Computed properties of Rb2MnF5Br (I4mm)

Rb2MnF5Br was modelled from Rb2MnCl5Br (I4mm) by replacing Cl by F.

How was it computed?
Structure relaxed by r2SCAN in our DFT code. Also run on that structure: G0W0@HSE06 (VASP).

Computing times, on virtual CPUs of a shared AMD EPYC server
Method | k-points | One run
r2SCAN (our DFT code) | 5×5×5 | 75 s on 1 CPU
r2SCAN+rVV10 (our DFT code) | 5×5×5 | 65 s on 1 CPU
RS-DDH (VASP) | 3×3×3 | not given
HSE06 (VASP) | 6×6×6 | not given
G0W0@HSE06 (VASP) | 2×2×2 | not given
evGW@r2SCAN (VASP) | 2×2×2 | not given
One run is the wall time to compute the 9-atom cell from scratch, at fixed geometry with those k-points, plus any analysis of its bands, orbitals and charges, which differs between methods. HSE06 (VASP) takes its exact exchange from every second k-point along each axis. One run of RS-DDH (VASP) leaves out the run for its permittivity.

A machine-learned potential finds that this structure, once disturbed, distorts and gains at least 8 meV per atom. The G0W0@HSE06 gap is rough, as its basis and k-mesh aren't fully converged. The formation energy's elemental references include the Br2 molecule and antiferromagnetic fcc Mn. Bulk Rb2MnF5Br was computed with parallel spins. At its relaxed geometry under PBEsol, the lower of two antiparallel starts ends within 15 meV per magnetic atom, so the true order is left open.

Where are the atoms?
The crystal is tetragonal (I4mm). Its primitive cell in extended XYZ format, in Å:
9
Lattice="-3.3074 3.3074 3.9967 3.3074 -3.3074 3.9967 3.3074 3.3074 -3.9967" pbc="T T T"
F 0 0 7.85
F -1.282 1.282 6.024
F 1.282 1.282 6.024
F 1.282 -1.282 6.024
F 2.026 2.026 2.027
Mn 0 0 6.039
Br 0 0 3.592
Rb 0 3.307 0.151
Rb 3.307 0 0.151

What does the calculation predict?
Method | Band gap (eV) | Formation energy (eV/atom) | Spin moment per atom (μB) | Volume per atom (Å³)
r2SCAN | 2.10 | −2.720 | 0.33 | 19.43
G0W0@HSE06 | 5.39 | n/a | n/a | n/a

In r2SCAN the conduction edge is mainly Mn d and F p. evGW@r2SCAN tends to overestimate gaps. The self-consistent evGW@r2SCAN in the program VASP gives a band gap of 6.61 eV. TASK in the program GPAW has no result, as it didn't converge within the allowed steps. PBEsol+DMFT in the program w2dynamics has no result, as its self-consistent loop didn't settle.

What is known of its stability?
At 0 K, r2SCAN finds no imaginary vibration at the zone centre, though PBEsol in our DFT code finds it unstable, with imaginary vibration at the zone centre (down to 26i cm⁻¹).